Relaxed structures: MgCd2ZnO4

Films of MgCd2ZnO4 with (11-20) faces were cut to different thicknesses. Each has the bulk's composition, and bare surfaces. Indices refer to the conventional cell of the ordered crystal (P3m1). The in-plane lattice was held at the bulk's, and all atoms relaxed.

MgCd2ZnO4 (P3m1), relaxed in PBEsol (VASP):
{"group": "P3m1", "cell": {"a": 3.396, "c": 11.214}, "sites": [["Cd", "1a", 0, 0, 0.4916], ["Cd", "1b", "1/3", "2/3", 0.7676], ["Mg", "1a", 0, 0, 0.0126], ["O", "1a", 0, 0, 0.1877], ["O", "1a", 0, 0, 0.6864], ["O", "1b", "1/3", "2/3", 0.4119], ["O", "1b", "1/3", "2/3", 0.9644], ["Zn", "1b", "1/3", "2/3", 0.2385]]}

The (11-20) surface of MgCd2ZnO4 (P3m1), 5.1 Å film, relaxed in PBEsol (VASP):
24
Lattice="11.214 0 0 0 5.882 0 0 0 16.3961" pbc="T T F"
O 3.515 5.059 6.317
O 6.604 2.795 6.363
Cd 5.558 4.612 6.527
O 0.5 2.956 6.639
Cd 2.567 3.185 6.593
O 9.165 4.884 6.644
Mg 11.041 4.741 6.745
Zn 8.374 3.195 6.819
Zn 8.476 0.026 8.198
Cd 2.804 0.085 8.198
Cd 5.808 1.865 8.198
O 9.107 1.934 8.198
Mg 11.115 1.899 8.198
O 3.611 2.109 8.198
O 6.503 5.701 8.198
O 0.546 5.877 8.198
Zn 8.374 3.195 9.577
Mg 11.041 4.741 9.651
O 0.5 2.956 9.757
Cd 2.567 3.185 9.803
O 9.165 4.884 9.752
Cd 5.558 4.612 9.869
O 6.604 2.795 10.034
O 3.515 5.059 10.079

The (11-20) surface of MgCd2ZnO4 (P3m1), 6.8 Å film, relaxed in PBEsol (VASP):
32
Lattice="11.214 0 0 0 5.882 0 0 0 18.0941" pbc="T T F"
O 3.549 5.054 6.23
O 6.615 2.828 6.326
Cd 5.6 4.664 6.515
Cd 2.575 3.213 6.587
O 0.512 2.97 6.683
O 9.131 4.846 6.691
Mg 10.999 4.721 6.823
Zn 8.357 3.15 6.947
Cd 2.737 0.054 8.059
Cd 5.714 1.9 8.07
Zn 8.473 0.035 8.158
Mg 11.136 1.905 8.197
O 3.531 2.078 8.174
O 6.511 5.767 8.168
O 0.509 5.871 8.221
O 9.132 1.922 8.254
O 9.132 4.863 9.84
O 6.511 2.826 9.926
O 0.509 2.93 9.873
Zn 8.473 2.976 9.936
Mg 11.136 4.846 9.897
O 3.531 5.019 9.92
Cd 2.737 2.995 10.035
Cd 5.714 4.841 10.024
Zn 8.357 0.209 11.147
Mg 10.999 1.78 11.271
O 0.512 0.029 11.411
O 9.131 1.905 11.403
Cd 2.575 0.272 11.508
Cd 5.6 1.723 11.579
O 6.615 5.769 11.768
O 3.549 2.113 11.864

The (11-20) surface of MgCd2ZnO4 (P3m1), 8.5 Å film, relaxed in PBEsol (VASP):
40
Lattice="11.214 0 0 0 5.882 0 0 0 19.7921" pbc="T T F"
O 3.543 5.049 6.19
O 6.625 2.834 6.291
Cd 2.563 3.209 6.525
Cd 5.601 4.667 6.453
O 0.505 2.971 6.717
O 9.134 4.85 6.746
Zn 8.353 3.154 6.946
Mg 10.999 4.725 6.86
Cd 2.746 0.041 8.038
Cd 5.736 1.927 8.062
O 3.547 2.063 8.089
O 6.503 5.783 8.104
O 0.516 0.006 8.249
Zn 8.467 0.014 8.246
Mg 11.114 1.911 8.24
O 9.114 1.918 8.276
O 0.443 2.931 9.896
Cd 2.661 2.94 9.896
O 6.546 2.86 9.896
Zn 8.516 2.969 9.896
Cd 5.662 4.858 9.896
O 9.131 4.89 9.896
Mg 11.143 4.886 9.896
O 3.464 4.983 9.896
O 0.516 0.006 11.543
Zn 8.467 0.014 11.546
O 9.114 1.918 11.516
Mg 11.114 1.911 11.552
Cd 5.736 1.927 11.73
O 3.547 2.063 11.703
O 6.503 5.783 11.688
Cd 2.746 0.041 11.755
Zn 8.353 3.154 12.846
Mg 10.999 4.725 12.932
O 9.134 4.85 13.046
O 0.505 2.971 13.075
Cd 2.563 3.209 13.267
Cd 5.601 4.667 13.339
O 6.625 2.834 13.501
O 3.543 5.049 13.602
